Monoclinic Hf5SSe9 from first principles

The starting structure is that of HfSe2 (P-3m1), with 1/10 of the Se replaced by S in one ordered arrangement.

How was it computed?
Structure relaxed by r2SCAN+D3(BJ) in the program VASP. Also run on that structure: the hybrid HSE06+D3(BJ) (VASP). Relaxed separately: rev-vdW-DF2 (VASP).

Computing times, on virtual CPUs of a shared Intel Xeon server
Method | k-points | One run
r2SCAN+D3(BJ) (VASP) | 6×4×6 | not given
r2SCAN+D3(BJ) (GPAW) | 6×4×6 | 31 min on 8 CPUs
rev-vdW-DF2 (VASP) | 6×4×6 | not given
GLLB-SC (GPAW) | 6×4×6 | 17 min on 4 CPUs
OFR2 (VASP) | 6×4×6 | not given
HSEsol (VASP) | 4×2×4 | not given
HSE06+D3(BJ) (VASP) | 4×2×4 | not given
One run is the wall time to compute the 15-atom cell from scratch, at fixed geometry with those k-points, plus any analysis of its bands, orbitals and charges, which differs between methods.

The formation energy's elemental references include the S8 molecule.

What does the calculation predict?
Property | r2SCAN+D3(BJ) | HSE06+D3(BJ) | rev-vdW-DF2
Band gap (eV) | 0.82 | 1.18 | 0.38
Formation energy (eV/atom) | −1.596 | n/a | −1.384
Volume per atom (Å³) | 24.84 | n/a | 24.59
Harmonic-mean hole mass (m_e) | 0.56 | n/a | 0.30

In r2SCAN+D3(BJ) the gap is indirect; the valence edge is mainly Se p; the conduction edge is mainly Hf d.

What is known of its stability?
At 0 K, the machine-learned potential PET-OMat-S+D3(BJ) finds no imaginary vibration in a supercell of 60 atoms.

Where are the atoms?
data_Hf5SSe9
_symmetry_space_group_name_H-M 'Cm'
_symmetry_Int_Tables_number 8
_cell_length_a 32.288
_cell_length_b 3.736
_cell_length_c 6.178
_cell_angle_alpha 90
_cell_angle_beta 90.1
_cell_angle_gamma 90
loop_
_atom_site_label
_atom_site_fract_x
_atom_site_fract_y
_atom_site_fract_z
S1 0.4666 0 0.7765
Se1 0.9335 0 0.2567
Se2 0.8677 0 0.7481
Se3 0.3336 0 0.2501
Se4 0.267 0 0.745
Se5 0.7334 0 0.2476
Se6 0.6662 0 0.7443
Se7 0.1332 0 0.2476
Se8 0.0656 0 0.7451
Se9 0.5333 0 0.2513
Hf1 0.9992 0 0.9973
Hf2 0.401 0 0.0007
Hf3 0.8004 0 0.9975
Hf4 0.2 0 0.9951
Hf5 0.5994 0 0.9973